Hexagonal Mn2PAs from first principles

Mn2PAs was modelled from Cr2PAs (P-6m2; itself made from CrAs by substitution) by replacing Cr by Mn.

How was it computed?
VASP relaxed the cell in PBE, with PBE PAW potentials (P, Mn_pv, As), a 500 eV cutoff, Gaussian smearing of 0.1 eV.

Computing times, on virtual CPUs of a shared server
Method | k-points | One run
PBE (VASP) | 12×12×7 | 3.1 min on 2 CPUs
One run is the wall time to compute the 4-atom cell from scratch, at fixed geometry with those k-points, plus any analysis of its bands, orbitals and charges, which differs between methods.

A machine-learned potential finds that this structure, once disturbed, distorts and gains at least 99 meV per atom. The density of states is a broadened average over interpolated bands, and can be 20% or more from the value at the Fermi level itself. The formation energy's elemental references include antiferromagnetic fcc Mn and orthorhombic P. The Fermi velocity is from interpolated bands, which at times puts it 10 to 20% too low. Bulk Mn2PAs was computed with parallel spins. At its relaxed geometry under PBE, the lower of two antiparallel starts ends within 15 meV per magnetic atom, so the true order is left open.

Where are the atoms?
{"space_group": "P-6m2 (No. 187)", "abc_angstrom": [3.461, 3.461, 5.554], "angles": [90, 90, 120], "sites": [["P", "1a", 0, 0, 0], ["Mn", "2i", 0.6667, 0.3333, 0.234], ["As", "1d", 0.3333, 0.6667, 0.5]]}

What does the calculation predict?
Property | PBE
Formation energy (eV/atom) | −0.352
Spin moment per atom (μB) | 1.23
Volume per atom (Å³) | 14.40
Density of states at E_F (states/eV per atom) | 0.68
Mean Fermi velocity (10⁵ m/s) | 3.1

It has no band gap in PBE, and the states at the Fermi level are mainly Mn d. The machine-learned potential MACE-MPA-0 has no result, as it relaxes the parent to another structure.